Relaxed structures: Ni3AuIn2

Biaxial strain was applied to Ni3AuIn2 in the (0001) plane. Positive strain is tensile. Indices refer to the conventional cell of the ordered crystal (P6/mmm). The atoms and the rest of the lattice relaxed, so that the only stress is the imposed one.

Ni3AuIn2 (P6/mmm), relaxed in LDA (VASP):
{"group": "P6/mmm", "cell": {"a": 5.061, "c": 4.285}, "sites": [["Au", "1a", 0, 0, 0], ["In", "2d", "1/3", "2/3", 0.5], ["Ni", "3f", 0, 0.5, 0]]}

Ni3AuIn2 (P6/mmm), relaxed in TPSS (VASP):
{"group": "P6/mmm", "cell": {"a": 5.14, "c": 4.364}, "sites": [["Au", "1a", 0, 0, 0], ["In", "2d", "1/3", "2/3", 0.5], ["Ni", "3f", 0, 0.5, 0]]}

Ni3AuIn2 (P6/mmm), -0.8% biaxial strain in the (0001) plane, relaxed in r2SCAN (VASP):
{"group": "P6/mmm", "cell": {"a": 5.1, "c": 4.388}, "sites": [["Au", "1a", 0, 0, 0], ["In", "2d", "1/3", "2/3", 0.5], ["Ni", "3f", 0, 0.5, 0]]}

Ni3AuIn2 (P6/mmm), -0.8% biaxial strain in the (0001) plane, relaxed in PBEsol (GPAW):
{"group": "P6/mmm", "cell": {"a": 5.079, "c": 4.346}, "sites": [["Au", "1a", 0, 0, 0], ["In", "2d", "1/3", "2/3", 0.5], ["Ni", "3f", 0, 0.5, 0]]}

Ni3AuIn2 (P6/mmm), -0.8% biaxial strain in the (0001) plane, relaxed in LDA (VASP):
{"group": "P6/mmm", "cell": {"a": 5.021, "c": 4.309}, "sites": [["Au", "1a", 0, 0, 0], ["In", "2d", "1/3", "2/3", 0.5], ["Ni", "3f", 0, 0.5, 0]]}

Ni3AuIn2 (P6/mmm), -0.8% biaxial strain in the (0001) plane, relaxed in TPSS (VASP):
{"group": "P6/mmm", "cell": {"a": 5.099, "c": 4.387}, "sites": [["Au", "1a", 0, 0, 0], ["In", "2d", "1/3", "2/3", 0.5], ["Ni", "3f", 0, 0.5, 0]]}

Ni3AuIn2 (P6/mmm), -1.6% biaxial strain in the (0001) plane, relaxed in r2SCAN (VASP):
{"group": "P6/mmm", "cell": {"a": 5.059, "c": 4.412}, "sites": [["Au", "1a", 0, 0, 0], ["In", "2d", "1/3", "2/3", 0.5], ["Ni", "3f", 0, 0.5, 0]]}

Ni3AuIn2 (P6/mmm), -1.6% biaxial strain in the (0001) plane, relaxed in PBEsol (GPAW):
{"group": "P6/mmm", "cell": {"a": 5.038, "c": 4.37}, "sites": [["Au", "1a", 0, 0, 0], ["In", "2d", "1/3", "2/3", 0.5], ["Ni", "3f", 0, 0.5, 0]]}

Ni3AuIn2 (P6/mmm), -1.6% biaxial strain in the (0001) plane, relaxed in LDA (VASP):
{"group": "P6/mmm", "cell": {"a": 4.98, "c": 4.334}, "sites": [["Au", "1a", 0, 0, 0], ["In", "2d", "1/3", "2/3", 0.5], ["Ni", "3f", 0, 0.5, 0]]}

Ni3AuIn2 (P6/mmm), -1.6% biaxial strain in the (0001) plane, relaxed in TPSS (VASP):
{"group": "P6/mmm", "cell": {"a": 5.057, "c": 4.409}, "sites": [["Au", "1a", 0, 0, 0], ["In", "2d", "1/3", "2/3", 0.5], ["Ni", "3f", 0, 0.5, 0]]}

Ni3AuIn2 (P6/mmm), -2.4% biaxial strain in the (0001) plane, relaxed in r2SCAN (VASP):
{"group": "P6/mmm", "cell": {"a": 5.018, "c": 4.435}, "sites": [["Au", "1a", 0, 0, 0], ["In", "2d", "1/3", "2/3", 0.5], ["Ni", "3f", 0, 0.5, 0]]}

Ni3AuIn2 (P6/mmm), -2.4% biaxial strain in the (0001) plane, relaxed in PBEsol (GPAW):
{"group": "P6/mmm", "cell": {"a": 4.997, "c": 4.394}, "sites": [["Au", "1a", 0, 0, 0], ["In", "2d", "1/3", "2/3", 0.5], ["Ni", "3f", 0, 0.5, 0]]}

Ni3AuIn2 (P6/mmm), -2.4% biaxial strain in the (0001) plane, relaxed in LDA (VASP):
{"group": "P6/mmm", "cell": {"a": 4.94, "c": 4.358}, "sites": [["Au", "1a", 0, 0, 0], ["In", "2d", "1/3", "2/3", 0.5], ["Ni", "3f", 0, 0.5, 0]]}

Ni3AuIn2 (P6/mmm), -2.4% biaxial strain in the (0001) plane, relaxed in TPSS (VASP):
{"group": "P6/mmm", "cell": {"a": 5.016, "c": 4.431}, "sites": [["Au", "1a", 0, 0, 0], ["In", "2d", "1/3", "2/3", 0.5], ["Ni", "3f", 0, 0.5, 0]]}

Ni3AuIn2 (P6/mmm), -2.4% biaxial strain in the (0001) plane, other dimensions held, relaxed in r2SCAN (VASP):
{"group": "P6/mmm", "cell": {"a": 5.018, "c": 4.364}, "sites": [["Au", "1a", 0, 0, 0], ["In", "2d", "1/3", "2/3", 0.5], ["Ni", "3f", 0, 0.5, 0]]}

Ni3AuIn2 (P6/mmm), -2.4% biaxial strain in the (0001) plane, other dimensions held, relaxed in PBEsol (GPAW):
{"group": "P6/mmm", "cell": {"a": 4.997, "c": 4.322}, "sites": [["Au", "1a", 0, 0, 0], ["In", "2d", "1/3", "2/3", 0.5], ["Ni", "3f", 0, 0.5, 0]]}

Ni3AuIn2 (P6/mmm), -2.4% biaxial strain in the (0001) plane, other dimensions held, relaxed in LDA (VASP):
{"group": "P6/mmm", "cell": {"a": 4.94, "c": 4.285}, "sites": [["Au", "1a", 0, 0, 0], ["In", "2d", "1/3", "2/3", 0.5], ["Ni", "3f", 0, 0.5, 0]]}

Ni3AuIn2 (P6/mmm), -2.4% biaxial strain in the (0001) plane, other dimensions held, relaxed in TPSS (VASP):
{"group": "P6/mmm", "cell": {"a": 5.016, "c": 4.363}, "sites": [["Au", "1a", 0, 0, 0], ["In", "2d", "1/3", "2/3", 0.5], ["Ni", "3f", 0, 0.5, 0]]}
